Relaxed structures: AuPdSn2

The outermost plane of Sn on both faces of a (11-20) film of AuPdSn2 was replaced by Ag, In or Pb. The film has 16 atoms in its cell. They relaxed, at the in-plane lattice that an earlier step gave it.

A (11-20) film of AuPdSn2, about 8 Å thick, relaxed in PBE:
16
Lattice="5.6937 0 0 0 7.3236 0 0 0 19.3426" pbc="T T F"
Sn 4.322 1.278 6.479
Sn 1.371 6.045 6.479
Pd 0 3.662 6.628
Au 2.847 3.662 6.626
Pd 0 0 8.5
Au 2.847 0 8.588
Sn 1.292 2.431 8.635
Sn 4.401 4.893 8.635
Sn 4.401 1.231 10.707
Sn 1.292 6.093 10.707
Pd 0 3.662 10.842
Au 2.847 3.662 10.755
Pd 0 0 12.715
Au 2.847 0 12.716
Sn 1.371 2.383 12.863
Sn 4.322 4.94 12.863

A (11-20) film of AuPdSn2, about 8 Å thick, with Ag for the outermost Sn, relaxed in PBE:
16
Lattice="5.6937 0 0 0 7.3236 0 0 0 19.3824" pbc="T T F"
Au 2.847 3.662 6.444
Pd 0 3.662 6.587
Ag 4.215 1.619 7.837
Ag 1.479 5.705 7.837
Sn 1.331 1.813 7.973
Sn 4.363 5.51 7.973
Pd 0 0 9.691
Au 2.847 0 9.673
Pd 0 3.662 9.691
Au 2.847 3.662 9.709
Sn 4.363 1.849 11.409
Sn 1.331 5.475 11.409
Ag 1.479 2.043 11.545
Ag 4.215 5.28 11.545
Pd 0 0 12.796
Au 2.847 0 12.938

A (11-20) film of AuPdSn2, about 8 Å thick, with In for the outermost Sn, relaxed in PBE:
16
Lattice="5.6937 0 0 0 7.3236 0 0 0 19.3824" pbc="T T F"
In 4.333 1.28 6.578
Pd 0 3.662 6.631
Au 2.847 3.662 6.594
In 1.36 6.044 6.578
Pd 0 0 8.638
Sn 1.308 2.41 8.621
Sn 4.386 4.914 8.621
Au 2.847 0 8.719
Pd 0 3.662 10.744
Au 2.847 3.662 10.663
Sn 4.386 1.252 10.762
Sn 1.308 6.071 10.762
Pd 0 0 12.751
Au 2.847 0 12.789
In 1.36 2.382 12.804
In 4.333 4.941 12.804

A (11-20) film of AuPdSn2, about 8 Å thick, with Pb for the outermost Sn, relaxed in PBE:
16
Lattice="5.6937 0 0 0 7.3236 0 0 0 19.3824" pbc="T T F"
Pb 4.312 1.133 6.329
Pb 1.382 6.191 6.329
Pd 0 3.662 6.646
Au 2.847 3.662 6.656
Pd 0 0 8.648
Sn 1.289 2.398 8.606
Sn 4.404 4.925 8.606
Au 2.847 0 8.716
Pd 0 3.662 10.734
Au 2.847 3.662 10.666
Sn 4.404 1.264 10.777
Sn 1.289 6.06 10.777
Pd 0 0 12.736
Au 2.847 0 12.727
Pb 1.382 2.529 13.053
Pb 4.312 4.794 13.053
